Relaxed structures: PVO4

In PVO4, every V atom was replaced by As, Nb or Ta. Each began in the structure of PVO4, and the atoms and the lattice relaxed within its symmetry.

PTaO4 (Cmcm), held on the lattice of PVO4, relaxed in PBE:
{"group": "Cmcm", "cell": {"a": 5.26, "b": 7.893, "c": 6.421}, "sites": [["O", "8f", 0, 0.2428, 0.548], ["O", "8g", 0.2323, 0.0189, 0.75], ["P", "4c", 0, 0.1409, 0.75], ["Ta", "4b", 0, 0.5, 0]]}
